Crystal record: Pt3Te4Se2 (R3)

This crystal was derived from PtSe2 (P-3m1) by replacing 66.7% of the Se by Te in an ordered pattern.

Our DFT code relaxed the cell in r2SCAN+D3(BJ), with our DFT code's soft PAW datasets, plane waves to 500 eV, Gaussian smearing of 0.1 eV. A copy was also relaxed with the hybrid HSE06+D3(BJ) (our DFT code) and rVV10 (our DFT code).

Computing times, on virtual CPUs of a shared AMD EPYC server
Method | k-points | One run
r2SCAN+D3(BJ) (our DFT code) | 6×6×6 | 1.8 min on 1 CPU
rVV10 (our DFT code) | 6×6×6 | 78 s on 1 CPU
SCAN+rVV10 (VASP) | 6×6×6 | not given
r2SCAN+rVV10+SOC (our DFT code) | 6×6×6 | 2.5 min on 2 CPUs
HSE06+D3(BJ) (our DFT code) | 6×6×6 | 94 s on 8 CPUs
One run is the wall time to compute the 9-atom cell from scratch, at fixed geometry with those k-points, plus any analysis of its bands, orbitals and charges, which differs between methods.

HSE06+D3(BJ) (our DFT code): In tests on layered crystals, this functional made a layer's own lattice about 1% too small, and put the layers about 3% too close. HSE06+D3(BJ) tends to make a metal's bands too wide and its moments too large, so a GGA is often nearer to measurement. The density of states is a broadened average over interpolated bands, and can be 20% or more from the value at the Fermi level itself.

Formation energy (eV/atom): r2SCAN+D3(BJ) gives −0.419, HSE06+D3(BJ) gives −0.482, rVV10 gives −0.338
Volume per atom (Å³): r2SCAN+D3(BJ) gives 23.43, HSE06+D3(BJ) gives 21.69, rVV10 gives 24.93
Bulk modulus (GPa): rVV10 gives 55
Density of states within 0.4 eV of E_F (states/eV per atom): r2SCAN+D3(BJ) gives 0.33, HSE06+D3(BJ) gives 0.28, rVV10 gives 0.39
Shear modulus (GPa): rVV10 gives 29

It has no band gap in r2SCAN+D3(BJ), and the states at the Fermi level are mainly Te p and Pt d. It has none in HSE06+D3(BJ) either.

At 0 K, r2SCAN+D3(BJ) finds no imaginary vibration at the zone centre. Its r2SCAN+D3(BJ) energy of mixing from PtSe2 and PtTe2 in the P-3m1 structure is +15 meV/atom.

The crystal is trigonal (R3). Its primitive cell in extended XYZ format, in Å:
9
Lattice="3.9443 0 5.2167 -1.9722 3.4159 5.2167 -1.9722 -3.4159 5.2167" pbc="T T T"
Te -2.005 -1.147 6.567
Te 0.024 2.253 6.567
Te 1.981 -1.106 6.567
Te 0 -2.277 9.032
Se 1.972 1.139 9.162
Se -1.972 1.139 9.137
Pt -3.91 -0.013 10.406
Pt -0.028 -0.023 5.189
Pt -0.006 0.036 10.406